Computed properties of TaNb2Mo5C8 (Pm)

TaNb2Mo5C8 was modelled from WC (P-6m2) by replacing 25% of the W by Nb in an ordered pattern, then replacing W by Ta, then replacing 83.3% of the Ta by Mo in an ordered pattern.

We optimised the atoms and lattice with plane-wave r2SCAN in our DFT code, keeping the symmetry. We then ran the hybrid HSE06 (our DFT code) and the hybrid HISS (our DFT code) on the result. For comparison we relaxed it with the machine-learned potential PET-OMAD-S.

Computing times, on virtual CPUs of a shared AMD EPYC server
Method | k-points | One run
r2SCAN (our DFT code) | 6×6×6 | 3.1 min on 1 CPU
r2SCAN (GPAW) | 6×6×6 | not given
r2SCAN+SOC (our DFT code) | 6×6×6 | 2.4 min on 4 CPUs
HISS (our DFT code) | 6×6×6 | 2.2 min on 8 CPUs
HSE06 (our DFT code) | 6×6×6 | 1.9 min on 8 CPUs
PET-OMAD-S | n/a | under 1 s on 1 CPU
One run is the wall time to compute the 16-atom cell from scratch, at fixed geometry with those k-points, plus any analysis of its bands, orbitals and charges, which differs between methods.

The formation energy's elemental references include diamond-cubic C. HSE06 tends to make a metal's bands too wide and its moments too large, so a GGA is often nearer to measurement. HISS tends to make a metal's bands too wide and its moments too large, so a GGA is often nearer to measurement. HISS is a doubly range-separated hybrid on PBE, with exact exchange only at middle range. The density of states is a broadened average over interpolated bands, and can be 20% or more from the value at the Fermi level itself.

The crystal is monoclinic (Pm). Its primitive cell in POSCAR format:
TaNb2Mo5C8
1.0
0 0 -5.6927
-5.9228 0.0137 0
2.9495 5.1115 0
C Nb Mo Ta
8 2 5 1
Direct
0.2457 0.6657 0.3364
0.7358 0.1699 0.3358
0.2544 0.1655 0.832
0.7536 0.6645 0.8286
0.2464 0.6645 0.8286
0.7456 0.1655 0.832
0.7543 0.6657 0.3364
0.2642 0.1699 0.3358
0 0.9985 0.9982
0.5 0.4981 0.9994
0 0.5041 0.5025
0.5 0.0019 0.5007
0.5 0.4965 0.4982
0.5 0.0022 0.0013
0 0.5016 0.0002
0 0.9994 0.5006

Property | Method and value
Formation energy (eV/atom) | r2SCAN gives −0.237, PET-OMAD-S gives −0.274
Volume per atom (Å³) | r2SCAN gives 10.79, PET-OMAD-S gives 10.58
Bulk modulus (GPa) | PET-OMAD-S gives 304
Density of states within 0.4 eV of E_F (states/eV per atom) | r2SCAN gives 0.45, HSE06 gives 0.38, HISS gives 0.37

It has no band gap in r2SCAN. It has none in HISS or HSE06 either.

At 0 K, PBEsol in our DFT code finds no imaginary vibration at the zone centre.